NaGeP (P3m1)

The starting structure is a calculated one from the Alexandria database (agm001258761).

Method
r2SCAN: meta-GGA DFT (VASP), gave the structure
G0W0@HSE06: many-body GW (VASP), at the r2SCAN geometry

Computing times, on virtual CPUs of a shared Intel Xeon server
Method | k-points | One run
r2SCAN (VASP) | 9×9×5 | not given
SCAN (GPAW) | 9×9×5 | 1.8 min on 2 CPUs
M06-2X (VASP) | 5×5×3 | not given
HSE06 (VASP) | 5×5×3 | not given
G0W0@HSE06 (VASP) | 4×4×2 | not given
QSGW (VASP) | 4×4×2 | not given
RPA@r2SCAN (VASP) | n/a | not given
One run is the wall time to compute the 3-atom cell from scratch, at fixed geometry with those k-points, plus any analysis of its bands, orbitals and charges, which differs between methods. The RPA's time for a cell covers about twenty starts of its program, on the primitive cell and several k-meshes, which count as one run.

The G0W0@HSE06 k-mesh misses a band edge, which was reached by a step of 0.45 eV along the r2SCAN bands. The formation energy's elemental references include orthorhombic P. A mobility here is the drift mobility that phonons alone allow, with no impurities, defects or alloy disorder; a Hall mobility can be 0.6 to 2 times that. It is from the Boltzmann equation at the r2SCAN geometry, with bands fitted to a separate HSE06 run and spin–orbit coupling added. The phonons and couplings are PBEsol's, as the program for them takes no meta-GGA. The phonons are adjusted to match the speeds of sound and zone-centre vibrations of r2SCAN (VASP), and PBEsol's permittivity is lowered by a rule tuned to measured ones. In tests with r2SCAN the mobility was 0.7 to 1.2 times the highest measured one for the purest crystals (Si, Ge, GaAs and InP). Across 33 crystals this ratio was typically 1.3, as it was with PBEsol, and between 0.8 and 5 in four cases out of five. A change of under about 10% can be numerical.

Structure
The crystal is trigonal (P3m1). Its primitive cell in POSCAR format:
NaGeP
1.0
3.6352 0 0
-1.8176 3.1482 0
0 0 5.6719
Na P Ge
1 1 1
Direct
0 0 0.0023
0.6667 0.3333 0.631
0.3333 0.6667 0.4253

Properties
Band gap (eV): r2SCAN gives 0.89, G0W0@HSE06 gives 1.57
Formation energy (eV/atom): r2SCAN gives −0.354
Volume per atom (Å³): r2SCAN gives 21.64
Electron mobility at 300 K (mean over directions), in cm²/(V s): r2SCAN gives 227

In r2SCAN the gap is indirect; the valence edge is mainly P p and Ge p. QSGW tends to overestimate gaps. The self-consistent QSGW in the program VASP gives a band gap of 1.62 eV. M06-2X typically makes a semiconductor's gap 2.3 eV too wide. The hybrid M06-2X in the program VASP disagrees on the band gap, giving 3.22 eV. All-electron LDA (VWN) in the program FLEUR disagrees on the band gap, giving 0.44 eV.

Stability
At 0 K, r2SCAN finds no imaginary vibration at the zone centre. The RPA's numerical error is about 5 meV per atom in a crystal with a clear gap and 15 in one without, or at times three times that, so it doesn't resolve smaller differences. In RPA@r2SCAN (VASP), at the r2SCAN geometry, this crystal's formation energy from the elements is −0.354 eV/atom.